Relaxed structures: Cd2Ta2O7

In Cd2Ta2O7, one Cd atom in 8 was replaced by Li, Tl or Bi. All runs used one cell of 44 atoms, in which the atoms and the lattice relaxed.

Li substituting for Cd in Cd2Ta2O7 (Fd-3m), 1 in 8, spin-polarized, relaxed in PBEsol (VASP):
44
Lattice="-5.2117 -5.215 -0.0307 -5.1923 5.1956 0.0036 -0.027 -0.0342 -10.4328" pbc="T T T"
O -3.238 -0.063 -10.422
O -7.282 -0.043 -10.448
O -5.248 1.941 -10.427
Li -9.02 1.06 -10
O -2.641 2.557 -9.832
Ta -6.546 -1.348 -9.168
Ta -3.931 1.257 -9.106
Cd -6.37 4.001 -9.08
O -5.242 -0.048 -8.423
O -5.869 -2.615 -7.828
O -7.828 -0.66 -7.836
O -2.624 0.582 -7.811
O -4.612 2.568 -7.81
O -2.374 -2.379 -7.641
O -0.086 -0.084 -7.159
Ta -6.496 -3.901 -6.545
Ta -9.087 -1.308 -6.538
Cd -3.898 -1.253 -6.481
Cd -6.435 1.31 -6.461
O -2.633 2.562 -5.768
O -5.204 -3.216 -5.25
O -8.407 -0.013 -5.246
O -5.22 -0.033 -5.196
O -2.063 0.005 -5.189
O -5.195 3.136 -5.185
O -2.616 -2.618 -4.638
Cd -3.874 1.289 -3.959
Ta -3.911 -3.914 -3.909
Cd -6.497 -1.321 -3.877
Ta -1.318 -1.309 -3.938
O -0.011 -0.012 -3.246
O -4.633 -2.609 -2.64
O -2.605 -0.624 -2.596
O -7.8 0.557 -2.64
O -5.827 2.602 -2.586
O -2.611 2.568 -2.612
O -5.211 -0.022 -2.04
Cd -3.967 3.8 -1.366
Ta -3.906 -1.323 -1.291
Cd -1.357 1.24 -1.339
Ta -6.493 1.269 -1.309
O -7.885 2.496 -0.629
O -5.229 5.131 -0.157
O -5.246 -2.006 -0.041

Tl substituting for Cd in Cd2Ta2O7 (Fd-3m), 1 in 8, spin-polarized, relaxed in PBEsol (VASP):
{"group": "P2/m", "cell": {"a": 7.367, "b": 7.374, "c": 10.424, "beta": 90.07}, "sites": [["Cd", "1b", 0, 0.5, 0], ["Cd", "1c", 0, 0, 0.5], ["Cd", "1e", 0.5, 0.5, 0], ["Cd", "4o", 0.2457, 0.2521, 0.2465], ["O", "2m", 0.2352, 0, 0.3661], ["O", "2m", 0.2466, 0, 0.6865], ["O", "2m", 0.2501, 0, 0.0663], ["O", "2n", 0.2483, 0.5, 0.8208], ["O", "2n", 0.2499, 0.5, 0.4316], ["O", "2n", 0.2502, 0.5, 0.1237], ["O", "4o", 0.0554, 0.1935, 0.8753], ["O", "4o", 0.0587, 0.3081, 0.6249], ["O", "4o", 0.4407, 0.3102, 0.6263], ["O", "4o", 0.4435, 0.1928, 0.875], ["Ta", "1a", 0, 0, 0], ["Ta", "1d", 0.5, 0, 0], ["Ta", "1f", 0, 0.5, 0.5], ["Ta", "1h", 0.5, 0.5, 0.5], ["Ta", "4o", 0.2495, 0.2509, 0.7513], ["Tl", "1g", 0.5, 0, 0.5]]}

Bi substituting for Cd in Cd2Ta2O7 (Fd-3m), 1 in 8, relaxed in PBEsol (VASP):
{"group": "P2/m", "cell": {"a": 7.395, "b": 7.359, "c": 10.434, "beta": 90.29}, "sites": [["Bi", "1d", 0.5, 0, 0], ["Cd", "1a", 0, 0, 0], ["Cd", "1f", 0, 0.5, 0.5], ["Cd", "1h", 0.5, 0.5, 0.5], ["Cd", "4o", 0.2414, 0.2517, 0.2553], ["O", "2m", 0.2387, 0, 0.1316], ["O", "2m", 0.249, 0, 0.4336], ["O", "2m", 0.2602, 0, 0.8258], ["O", "2n", 0.2476, 0.5, 0.3778], ["O", "2n", 0.2509, 0.5, 0.0661], ["O", "2n", 0.2579, 0.5, 0.6899], ["O", "4o", 0.0597, 0.3076, 0.8749], ["O", "4o", 0.0599, 0.1911, 0.6259], ["O", "4o", 0.4416, 0.191, 0.6259], ["O", "4o", 0.4439, 0.3001, 0.8792], ["Ta", "1b", 0, 0.5, 0], ["Ta", "1c", 0, 0, 0.5], ["Ta", "1e", 0.5, 0.5, 0], ["Ta", "1g", 0.5, 0, 0.5], ["Ta", "4o", 0.2506, 0.2495, 0.7496]]}
